Relaxed structures: Ba3MgY3Se8

In Ba3MgY3Se8, one Se atom in 16 (6-fold site) was replaced by P, Br or Te. All runs used one cell of 30 atoms, in which the atoms and the lattice relaxed.

Ba3MgY3Se8 (R-3m), relaxed in HSE06:
{"group": "R-3m", "cell": {"a": 8.364, "c": 22.358}, "sites": [["Ba", "9d", 0, 0.5, 0.5], ["Mg", "3a", 0, 0, 0], ["Se", "6c", 0, 0, 0.2618], ["Se", "18h", 0.0045, 0.5023, 0.7356], ["Y", "9e", 0, 0.5, 0]]}

Ba3MgY3Se8 (R-3m), relaxed in HSE12s:
{"group": "R-3m", "cell": {"a": 8.363, "c": 22.351}, "sites": [["Ba", "9d", 0, 0.5, 0.5], ["Mg", "3a", 0, 0, 0], ["Se", "6c", 0, 0, 0.2619], ["Se", "18h", 0.0047, 0.5024, 0.7355], ["Y", "9e", 0, 0.5, 0]]}

P substituting for Se (6-fold site) in Ba3MgY3Se8 (R-3m), 1 in 16, relaxed in r2SCAN:
{"group": "R3m", "cell": {"a": 8.399, "c": 44.675}, "sites": [["Ba", "9b", 0.0041, 0.502, 0.7514], ["Ba", "9b", 0.1674, 0.3348, 0.5827], ["Mg", "3a", 0, 0, 0.0001], ["Mg", "3a", 0, 0, 0.5], ["P", "3a", 0, 0, 0.1313], ["Se", "3a", 0, 0, 0.3693], ["Se", "3a", 0, 0, 0.6307], ["Se", "3a", 0, 0, 0.8683], ["Se", "9b", 0.0039, 0.502, 0.6321], ["Se", "9b", 0.0055, 0.5027, 0.1324], ["Se", "9b", 0.1689, 0.3378, 0.7009], ["Se", "9b", 0.1692, 0.3384, 0.2016], ["Y", "9b", 0.0004, 0.5002, 0.0001], ["Y", "9b", 0.1722, 0.3443, 0.8322]]}

P substituting for Se (6-fold site) in Ba3MgY3Se8 (R-3m), 1 in 16, relaxed in PBEsol:
{"group": "R3m", "cell": {"a": 8.29, "c": 44.122}, "sites": [["Ba", "9b", 0.0015, 0.5008, 0.7506], ["Ba", "9b", 0.1686, 0.3373, 0.582], ["Mg", "3a", 0, 0, 0.4999], ["Mg", "3a", 0, 0, 0], ["P", "3a", 0, 0, 0.8689], ["Se", "3a", 0, 0, 0.1317], ["Se", "3a", 0, 0, 0.3695], ["Se", "3a", 0, 0, 0.6305], ["Se", "9b", 0.0035, 0.5017, 0.6321], ["Se", "9b", 0.0039, 0.502, 0.1314], ["Se", "9b", 0.1681, 0.3362, 0.7015], ["Se", "9b", 0.1688, 0.3376, 0.2012], ["Y", "9b", 0.0103, 0.5052, 0.5011], ["Y", "9b", 0.1669, 0.3337, 0.3332]]}

P substituting for Se (6-fold site) in Ba3MgY3Se8 (R-3m), 1 in 16, relaxed in HSE06:
{"group": "R3m", "cell": {"a": 8.382, "c": 44.581}, "sites": [["Ba", "9b", 0.0042, 0.5021, 0.7515], ["Ba", "9b", 0.1674, 0.3348, 0.5827], ["Mg", "3a", 0, 0, 0.0001], ["Mg", "3a", 0, 0, 0.5], ["P", "3a", 0, 0, 0.1311], ["Se", "3a", 0, 0, 0.3694], ["Se", "3a", 0, 0, 0.6307], ["Se", "3a", 0, 0, 0.8683], ["Se", "9b", 0.0042, 0.5021, 0.6322], ["Se", "9b", 0.0058, 0.5029, 0.1324], ["Se", "9b", 0.169, 0.3381, 0.7009], ["Se", "9b", 0.1693, 0.3387, 0.2016], ["Y", "9b", 0.0004, 0.5002, 0.0001], ["Y", "9b", 0.1723, 0.3445, 0.8322]]}

P substituting for Se (6-fold site) in Ba3MgY3Se8 (R-3m), 1 in 16, relaxed in HSE12s:
{"group": "R3m", "cell": {"a": 8.38, "c": 44.57}, "sites": [["Ba", "9b", 0.0042, 0.5021, 0.7515], ["Ba", "9b", 0.1674, 0.3348, 0.5827], ["Mg", "3a", 0, 0, 0.0001], ["Mg", "3a", 0, 0, 0.5], ["P", "3a", 0, 0, 0.1311], ["Se", "3a", 0, 0, 0.3693], ["Se", "3a", 0, 0, 0.6307], ["Se", "3a", 0, 0, 0.8682], ["Se", "9b", 0.0044, 0.5022, 0.6322], ["Se", "9b", 0.006, 0.503, 0.1325], ["Se", "9b", 0.1691, 0.3383, 0.7008], ["Se", "9b", 0.1694, 0.3389, 0.2016], ["Y", "9b", 0.0004, 0.5002, 0.0001], ["Y", "9b", 0.1722, 0.3444, 0.8322]]}

Br substituting for Se (6-fold site) in Ba3MgY3Se8 (R-3m), 1 in 16, relaxed in r2SCAN:
{"group": "R3m", "cell": {"a": 8.378, "c": 44.841}, "sites": [["Ba", "9b", 0.0016, 0.5008, 0.2502], ["Ba", "9b", 0.1682, 0.3365, 0.0823], ["Br", "3a", 0, 0, 0.1311], ["Mg", "3a", 0, 0, 0.5], ["Mg", "3a", 0, 0, 0.9998], ["Se", "3a", 0, 0, 0.3688], ["Se", "3a", 0, 0, 0.6311], ["Se", "3a", 0, 0, 0.8704], ["Se", "9b", 0.0031, 0.5016, 0.1319], ["Se", "9b", 0.0047, 0.5023, 0.6322], ["Se", "9b", 0.1684, 0.3369, 0.2006], ["Se", "9b", 0.1687, 0.3374, 0.7013], ["Y", "9b", 0.0118, 0.5059, 0.5011], ["Y", "9b", 0.1668, 0.3335, 0.3333]]}

Br substituting for Se (6-fold site) in Ba3MgY3Se8 (R-3m), 1 in 16, relaxed in PBEsol:
{"group": "R3m", "cell": {"a": 8.268, "c": 44.259}, "sites": [["Ba", "9b", 0.0016, 0.5008, 0.2503], ["Ba", "9b", 0.1681, 0.3362, 0.0823], ["Br", "3a", 0, 0, 0.131], ["Mg", "3a", 0, 0, 0.4999], ["Mg", "3a", 0, 0, 0.9999], ["Se", "3a", 0, 0, 0.3691], ["Se", "3a", 0, 0, 0.631], ["Se", "3a", 0, 0, 0.8705], ["Se", "9b", 0.0021, 0.5011, 0.1316], ["Se", "9b", 0.0035, 0.5018, 0.6319], ["Se", "9b", 0.1679, 0.3357, 0.201], ["Se", "9b", 0.1681, 0.3361, 0.7016], ["Y", "9b", 0.0109, 0.5054, 0.501], ["Y", "9b", 0.1667, 0.3335, 0.3333]]}

Br substituting for Se (6-fold site) in Ba3MgY3Se8 (R-3m), 1 in 16, relaxed in HSE06:
{"group": "R3m", "cell": {"a": 8.357, "c": 44.765}, "sites": [["Ba", "9b", 0.0016, 0.5008, 0.2502], ["Ba", "9b", 0.1683, 0.3366, 0.0823], ["Br", "3a", 0, 0, 0.1311], ["Mg", "3a", 0, 0, 0.5], ["Mg", "3a", 0, 0, 0.9999], ["Se", "3a", 0, 0, 0.3689], ["Se", "3a", 0, 0, 0.6311], ["Se", "3a", 0, 0, 0.8705], ["Se", "9b", 0.0033, 0.5016, 0.1319], ["Se", "9b", 0.0049, 0.5025, 0.6322], ["Se", "9b", 0.1685, 0.3371, 0.2006], ["Se", "9b", 0.1687, 0.3375, 0.7013], ["Y", "9b", 0.0119, 0.506, 0.5011], ["Y", "9b", 0.1668, 0.3335, 0.3332]]}

Br substituting for Se (6-fold site) in Ba3MgY3Se8 (R-3m), 1 in 16, relaxed in HSE12s:
{"group": "R3m", "cell": {"a": 8.355, "c": 44.751}, "sites": [["Ba", "9b", 0.0016, 0.5008, 0.2502], ["Ba", "9b", 0.1683, 0.3366, 0.0823], ["Br", "3a", 0, 0, 0.1311], ["Mg", "3a", 0, 0, 0.4999], ["Mg", "3a", 0, 0, 0.9999], ["Se", "3a", 0, 0, 0.3688], ["Se", "3a", 0, 0, 0.6311], ["Se", "3a", 0, 0, 0.8704], ["Se", "9b", 0.0034, 0.5017, 0.132], ["Se", "9b", 0.0051, 0.5025, 0.6323], ["Se", "9b", 0.1686, 0.3373, 0.2005], ["Se", "9b", 0.1689, 0.3377, 0.7012], ["Y", "9b", 0.0117, 0.5059, 0.5011], ["Y", "9b", 0.1668, 0.3335, 0.3332]]}

Te substituting for Se (6-fold site) in Ba3MgY3Se8 (R-3m), 1 in 16, relaxed in r2SCAN:
{"group": "R3m", "cell": {"a": 8.427, "c": 45.066}, "sites": [["Ba", "9b", 0.008, 0.504, 0.2514], ["Ba", "9b", 0.1674, 0.3348, 0.083], ["Mg", "3a", 0, 0, 0.0002], ["Mg", "3a", 0, 0, 0.4996], ["Se", "3a", 0, 0, 0.1294], ["Se", "3a", 0, 0, 0.3691], ["Se", "3a", 0, 0, 0.6325], ["Se", "9b", 0.0039, 0.5019, 0.6327], ["Se", "9b", 0.0048, 0.5024, 0.1318], ["Se", "9b", 0.1691, 0.3383, 0.2005], ["Se", "9b", 0.1692, 0.3383, 0.7011], ["Te", "3a", 0, 0, 0.87], ["Y", "9b", 0.0008, 0.5004, 0.0006], ["Y", "9b", 0.1707, 0.3414, 0.8321]]}

Te substituting for Se (6-fold site) in Ba3MgY3Se8 (R-3m), 1 in 16, relaxed in PBEsol:
{"group": "R3m", "cell": {"a": 8.315, "c": 44.495}, "sites": [["Ba", "9b", 0.0016, 0.5008, 0.2504], ["Ba", "9b", 0.1707, 0.3414, 0.0819], ["Mg", "3a", 0, 0, 0.5004], ["Mg", "3a", 0, 0, 0.9999], ["Se", "3a", 0, 0, 0.3676], ["Se", "3a", 0, 0, 0.6307], ["Se", "3a", 0, 0, 0.8709], ["Se", "9b", 0.0039, 0.502, 0.6319], ["Se", "9b", 0.004, 0.502, 0.1325], ["Se", "9b", 0.1681, 0.3362, 0.701], ["Se", "9b", 0.1685, 0.337, 0.2019], ["Te", "3a", 0, 0, 0.1299], ["Y", "9b", 0.0083, 0.5042, 0.5013], ["Y", "9b", 0.1671, 0.3342, 0.3328]]}

Te substituting for Se (6-fold site) in Ba3MgY3Se8 (R-3m), 1 in 16, relaxed in HSE06:
{"group": "R3m", "cell": {"a": 8.406, "c": 44.984}, "sites": [["Ba", "9b", 0.0075, 0.5037, 0.2514], ["Ba", "9b", 0.1674, 0.3349, 0.083], ["Mg", "3a", 0, 0, 0.0002], ["Mg", "3a", 0, 0, 0.4996], ["Se", "3a", 0, 0, 0.1293], ["Se", "3a", 0, 0, 0.3692], ["Se", "3a", 0, 0, 0.6324], ["Se", "9b", 0.0041, 0.502, 0.6327], ["Se", "9b", 0.0051, 0.5025, 0.1318], ["Se", "9b", 0.1693, 0.3385, 0.2005], ["Se", "9b", 0.1693, 0.3385, 0.7011], ["Te", "3a", 0, 0, 0.87], ["Y", "9b", 0.0008, 0.5004, 0.0005], ["Y", "9b", 0.1707, 0.3414, 0.8321]]}

Te substituting for Se (6-fold site) in Ba3MgY3Se8 (R-3m), 1 in 16, relaxed in HSE12s:
{"group": "R3m", "cell": {"a": 8.405, "c": 44.972}, "sites": [["Ba", "9b", 0.0076, 0.5038, 0.2514], ["Ba", "9b", 0.1674, 0.3348, 0.083], ["Mg", "3a", 0, 0, 0.0002], ["Mg", "3a", 0, 0, 0.4996], ["Se", "3a", 0, 0, 0.1294], ["Se", "3a", 0, 0, 0.3691], ["Se", "3a", 0, 0, 0.6324], ["Se", "9b", 0.0043, 0.5021, 0.6328], ["Se", "9b", 0.0053, 0.5026, 0.1318], ["Se", "9b", 0.1693, 0.3387, 0.2004], ["Se", "9b", 0.1694, 0.3387, 0.7011], ["Te", "3a", 0, 0, 0.87], ["Y", "9b", 0.0008, 0.5004, 0.0005], ["Y", "9b", 0.1707, 0.3414, 0.8321]]}
